Computed properties of Mg5ZnCdSe7 (Imm2)

This crystal was built from Mg5Zn2O7 (Immm; itself made from MgO by substitution) by replacing O by Se, then replacing 50% of the Zn by Cd in an ordered pattern.

VASP relaxed the cell in r2SCAN, with PBE PAW potentials (Mg, Zn, Se, Cd), a 450 eV cutoff, Gaussian smearing of 0.02 eV. That geometry also served for the hybrid HSE06 (VASP). A copy was also relaxed with PBEsol (VASP).

Computing times, on virtual CPUs of a shared Intel Xeon server
Method | k-points | One run
r2SCAN (VASP) | 6×6×6 | 3.5 min on 8 CPUs
PBEsol (VASP) | 6×6×6 | 3 min on 2 CPUs
MS2 (VASP) | 6×6×6 | 17 min on 4 CPUs
HSE06 (VASP) | 4×4×4 | 21 min on 16 CPUs
One run is the wall time to compute the 14-atom cell from scratch, at fixed geometry with those k-points, plus any analysis of its bands, orbitals and charges, which differs between methods.

data_Mg5ZnCdSe7
_symmetry_space_group_name_H-M 'Imm2'
_symmetry_Int_Tables_number 44
_cell_length_a 3.87
_cell_length_b 5.49
_cell_length_c 27.143
_cell_angle_alpha 90
_cell_angle_beta 90
_cell_angle_gamma 90
loop_
_atom_site_label
_atom_site_fract_x
_atom_site_fract_y
_atom_site_fract_z
Se1 0.5 0 0.1461
Se2 0 0.5 0.0712
Se3 0 0.5 0.4938
Se4 0.5 0 0.4281
Se5 0 0.5 0.3584
Se6 0.5 0 0.287
Se7 0 0.5 0.2154
Mg1 0 0 0.6441
Mg2 0 0 0.498
Mg3 0 0 0.3583
Mg4 0 0 0.7863
Mg5 0 0 0.2164
Cd1 0 0 0.0703
Zn1 0 0 0.9266

At 0 K, the machine-learned potential PET-OMat-S finds it unstable, with imaginary vibration at the zone centre (down to 54i cm⁻¹).

Band gap (eV): r2SCAN gives 0.79, HSE06 gives 1.18, PBEsol gives 0.29
Formation energy (eV/atom): r2SCAN gives −1.199, PBEsol gives −1.016
Volume per atom (Å³): r2SCAN gives 20.60, PBEsol gives 20.31
Harmonic-mean electron mass (m_e): r2SCAN gives 0.380

In r2SCAN the gap is indirect; the valence edge is mainly Se p; the conduction edge is mainly Cd s and Zn s.